Relaxed structures: CaTi2Ga4

Films of CaTi2Ga4 with (100) faces were cut to different thicknesses. Each has the bulk's composition, and bare surfaces. Indices refer to the conventional cell of the ordered crystal (I4/mmm). The in-plane lattice was held at the bulk's, and all atoms relaxed.

The (100) surface of CaTi2Ga4 (I4/mmm), 3.4 Å film, relaxed in r2SCAN:
7
Lattice="6.8499 0 0 0 5.2908 0 0 0 15.7238" pbc="T T F"
Ga 2.135 0 6.535
Ga 4.715 0 6.535
Ti 0 1.165 7.862
Ca 3.425 2.645 7.862
Ti 0 4.126 7.862
Ga 2.135 0 9.189
Ga 4.715 0 9.189

The (100) surface of CaTi2Ga4 (I4/mmm), 3.4 Å film, relaxed in PBEsol:
7
Lattice="6.842 0 0 0 5.1637 0 0 0 15.7238" pbc="T T F"
Ga 2.114 0 6.531
Ga 4.728 0 6.531
Ti 0 1.158 7.862
Ca 3.421 2.582 7.862
Ti 0 4.006 7.862
Ga 2.114 0 9.193
Ga 4.728 0 9.193

The (100) surface of CaTi2Ga4 (I4/mmm), 6.8 Å film, relaxed in r2SCAN:
14
Lattice="6.8499 0 0 0 5.2908 0 0 0 19.1376" pbc="T T F"
Ga 2.136 0 6.594
Ga 4.714 0 6.594
Ca 3.425 2.645 7.541
Ti 0 1.25 7.808
Ti 0 4.041 7.808
Ga 2.037 0 9.307
Ga 4.813 0 9.307
Ga 1.388 2.645 9.83
Ga 5.461 2.645 9.83
Ti 3.425 1.396 11.33
Ti 3.425 3.895 11.33
Ca 0 0 11.597
Ga 1.289 2.645 12.543
Ga 5.561 2.645 12.543

The (100) surface of CaTi2Ga4 (I4/mmm), 6.8 Å film, relaxed in PBEsol:
14
Lattice="6.842 0 0 0 5.1637 0 0 0 19.1376" pbc="T T F"
Ga 2.112 0 6.58
Ga 4.73 0 6.58
Ca 3.421 2.582 7.588
Ti 0 1.233 7.816
Ti 0 3.931 7.816
Ga 2.045 0 9.291
Ga 4.797 0 9.291
Ga 1.376 2.582 9.846
Ga 5.466 2.582 9.846
Ti 3.421 1.349 11.322
Ti 3.421 3.815 11.322
Ca 0 0 11.55
Ga 1.309 2.582 12.557
Ga 5.533 2.582 12.557

The (100) surface of CaTi2Ga4 (I4/mmm), 10.2 Å film, relaxed in r2SCAN:
21
Lattice="6.8499 0 0 0 5.2908 0 0 0 22.5514" pbc="T T F"
Ga 2.139 0 6.556
Ga 4.711 0 6.556
Ca 3.425 2.645 7.549
Ti 0 1.248 7.804
Ti 0 4.043 7.804
Ga 2.072 0 9.228
Ga 4.778 0 9.228
Ga 1.389 2.645 9.855
Ga 5.461 2.645 9.855
Ca 0 0 11.276
Ti 3.425 1.325 11.276
Ti 3.425 3.966 11.276
Ga 1.389 2.645 12.696
Ga 5.461 2.645 12.696
Ga 2.072 0 13.323
Ga 4.778 0 13.323
Ti 0 1.248 14.747
Ti 0 4.043 14.747
Ca 3.425 2.645 15.002
Ga 2.139 0 15.996
Ga 4.711 0 15.996

The (100) surface of CaTi2Ga4 (I4/mmm), 10.2 Å film, relaxed in PBEsol:
21
Lattice="6.842 0 0 0 5.1637 0 0 0 22.5514" pbc="T T F"
Ga 2.117 0 6.542
Ga 4.725 0 6.542
Ca 3.421 2.582 7.605
Ti 0 1.225 7.805
Ti 0 3.938 7.805
Ga 2.07 0 9.228
Ga 4.772 0 9.228
Ga 1.38 2.582 9.869
Ga 5.462 2.582 9.869
Ca 0 0 11.276
Ti 3.421 1.285 11.276
Ti 3.421 3.878 11.276
Ga 1.38 2.582 12.683
Ga 5.462 2.582 12.683
Ga 2.07 0 13.323
Ga 4.772 0 13.323
Ti 0 1.225 14.746
Ti 0 3.938 14.746
Ca 3.421 2.582 14.947
Ga 2.117 0 16.009
Ga 4.725 0 16.009
